Crystal record: Ba2SrCaAu (P4/mmm)

Ba2SrCaAu was modelled from Ba2SrCaAg (P4/mmm) by replacing Ag by Au.

Method
r2SCAN: meta-GGA DFT, gave the structure
PBEsol: plane-wave DFT, relaxed for itself

Computing times, on virtual CPUs of a shared Intel Xeon server
Method | k-points | One run
r2SCAN | 6×6×6 | 82 s on 1 CPU
PBEsol | 6×6×6 | 67 s on 1 CPU
r2SCAN+SOC | 6×6×6 | 90 s on 2 CPUs
HSE06 | 5×5×5 | 50 s on 4 CPUs
HISS+SOC | 5×5×5 | 2.9 min on 12 CPUs
One run is the wall time to compute the 5-atom cell from scratch, at fixed geometry with those k-points, plus any analysis of its bands, orbitals and charges, which differs between methods.

The plasma energy is the unscreened one, from the bands' slopes on the Fermi surface, which was sampled on a fine grid of its own, and not on the k-mesh. It is not the plasmon's energy, which is shifted by transitions between bands. Among metals that have been measured, Drude fits to optical data mostly come within 10% of such values for simple and noble metals. They are up to about 40% lower for transition metals and their compounds, and lower still for strongly correlated ones. The mean over directions is a root mean square. Spin-orbit coupling can matter with Au: in tests on metals with 5d elements, it lowered the plasma energy by 5% typically and 17% at most. The resistivity is only the part that phonons cause in a perfect, ordered crystal, by the Boltzmann equation with harmonic phonons and no thermal expansion. In tests, half of 74 compounds measured 1.1 to 2 times r2SCAN's value, or 1.2 to 2.1 times PBEsol's, in part from their defects. A quarter measured more, carbides often several times as much, and a few about a third less than was computed. Spin-orbit coupling is left out, and can matter with Au: in tests with Ta, W, Re, Ir and Pt, leaving it out put the resistivity 4 to 36% low. The mean over directions is the inverse of the mean conductivity, and is near a polycrystal's value.

Structure
The crystal is tetragonal, P4/mmm (No. 123), with a = 6.469 Å, c = 5.957 Å. Its sites are Ca 1c (1/2, 1/2, 0); Sr 1a (0, 0, 0); Au 1d (1/2, 1/2, 1/2); Ba 2e (0, 1/2, 1/2).

Stability
At 0 K, r2SCAN finds no imaginary vibration in a supercell of 40 atoms.

Properties
Property | r2SCAN | PBEsol
Formation energy (eV/atom) | −0.337 | −0.291
Volume per atom (Å³) | 49.87 | 46.96
Resistivity from phonons at 300 K (mean over directions), in μΩ cm | 39.6 | 39.2
Drude plasma energy (mean over directions), in eV | 2.40 | 2.44

It has no band gap in r2SCAN. It has none in HSE06 or HISS+SOC either.